Tetragonal Gd5Ga2Al from first principles

The starting structure is that of Pr5Ga3 (I4/mcm), with Pr replaced by Gd, and the Ga on one of its sites replaced by Al.

VASP relaxed the atoms and the lattice in PBE+U, with PBE PAW potentials (Al, Ga_d, Gd), a 520 eV cutoff, Gaussian smearing of 0.1 eV, U = 6 eV on Gd f and 5×5×5 k-points along the computed cell's own vectors. The spins are collinear and spin–orbit coupling is left out, so no moment has an orbital part. An atom's moment is the part within a sphere round it, so the atoms' moments needn't add up to the cell's. In a test, a search of spin orders like the one below ended with antiparallel spins for three in four known antiferromagnets, and with parallel ones for seven in eight ferromagnets.

Computing times, on virtual CPUs of a shared server
Method | k-points | Work | Runs | Total CPU time
PBE+U (VASP) | 5×5×5 | 1 cell of 16 atoms, relaxed | 4 | 37 h
A total includes any relaxation, mostly from another method's geometry, and further runs for band edges, spin states, other properties or references, whose cells and meshes can differ.

The PBE+U formation energy is against the pure elements, each relaxed by the same method, and has no fitted corrections. In a test on known compounds, such values lay typically 0.05 eV per atom from measured enthalpies, and over 0.18 in one case of ten. It doesn't show whether the crystal is stable against other compounds.

The crystal is tetragonal, I4/mcm (No. 140), with a = 12.030 Å, c = 5.840 Å. These and the sites are of the conventional cell, and the computed one has 16 atoms.

Element | Site | Position | Spin moment in PBE+U (μB)
Al | 4a | 0, 0, 1/4 | −0.01
Ga | 8h | 0.3398, 0.1602, 0 | −0.06
Gd | 16k | 0.0845, 0.2185, 0 | 7.01
Gd | 4b | 0, 1/2, 1/4 | 7.12

Property | Method and value
Net spin moment of the 16-atom cell | PBE+U gives 75.08 μB
Formation energy | PBE+U gives −0.386 eV/atom
Volume | PBE+U gives 26.41 Å³ per atom

In PBE+U the state given has parallel spins, and no gap or one of under 0.1 eV. Its spins started with sizes of 7 μB on Gd. The crystal was first relaxed from a start with parallel spins, and two other patterns of signs were then tried at that geometry. The first state is the one given. The nearest other had antiparallel spins that don't cancel, with a net moment of 60.37 μB for this cell, and lay 2 meV per atom of Gd above it. So small a difference leaves the true order open. The relaxation kept the symmetry of the atoms and their starting spins. Any distortions of under 0.02 Å were then averaged out.